Crystal record: Zr3Mn2Si3 (Amm2)

The starting structure is that of Sc2Nb3Si3 (Amm2), with Sc replaced by Mn, and Nb replaced by Zr.

VASP relaxed the atoms and the lattice in PBE, with PBE PAW potentials (Si, Mn_pv, Zr_sv), a 520 eV cutoff, Gaussian smearing of 0.1 eV and 5×4×4 k-points along the computed cell's own vectors. The spins are collinear and spin–orbit coupling is left out, so no moment has an orbital part. An atom's moment is the part within a sphere round it, so the atoms' moments needn't add up to the cell's. In a test, such moments on V to Ni lay typically 0.2 to 0.4 μB from measured ordered moments. In a test, a search of spin orders like the one below ended with antiparallel spins for three in four known antiferromagnets, and with parallel ones for seven in eight ferromagnets.

Computing times, on virtual CPUs of a shared Intel Xeon server
Method | k-points | Work | Runs | Total CPU time
PBE (VASP) | 5×4×4 | 1 cell of 16 atoms, relaxed | 8 | 3 h
A total includes any relaxation, mostly from another method's geometry, and further runs for band edges, spin states, other properties or references, whose cells and meshes can differ.

The PBE formation energy is against the pure elements, each relaxed by the same method, and has no fitted corrections. In a test on known compounds, such values lay typically 0.05 eV per atom from measured enthalpies, and over 0.18 in one case of ten. It doesn't show whether the crystal is stable against other compounds.

Net spin moment of the 16-atom cell: PBE gives 5.66 μB
Formation energy: PBE gives −0.400 eV/atom
Volume: PBE gives 17.54 Å³ per atom

In PBE the state given has antiparallel spins that don't cancel, and no gap or one of under 0.1 eV. Its spins started with sizes of 4 μB on Mn. The crystal was first relaxed from a start with parallel spins, and two other patterns of signs were then tried at that geometry. The lower lay 3 meV per atom of Mn below the first state, so it was relaxed in its turn and is the one given. The first had parallel spins, with a net moment of 10.71 μB for this cell. So small a difference leaves the true order open. The relaxation kept the symmetry of the atoms and their starting spins. Any distortions of under 0.02 Å were then averaged out.

The crystal is orthorhombic, Amm2 (No. 38), with a = 5.584 Å, b = 12.972 Å, c = 7.747 Å. These and the sites are of the conventional cell, and the computed one has 16 atoms.

Element | Site | Position | Spin moment in PBE (μB)
Si | 2b | 1/2, 0, 0.6413 | −0.06
Si | 4e | 1/2, 0.1740, 0.1784 | −0.01
Si | 2a | 0, 0, 0.4022 | 0.00
Si | 4d | 0, 0.3132, 0.3020 | −0.04
Mn | 2b | 1/2, 0, 0.3059 | −2.75
Mn | 4e | 1/2, 0.3573, 0.3555 | 3.11
Mn | 2a | 0, 0, 0.7327 | 3.01
Zr | 4d | 0, 0.1179, 0.1211 | −0.07
Zr | 8f | 0.2525, 0.3301, 0.0010 | −0.06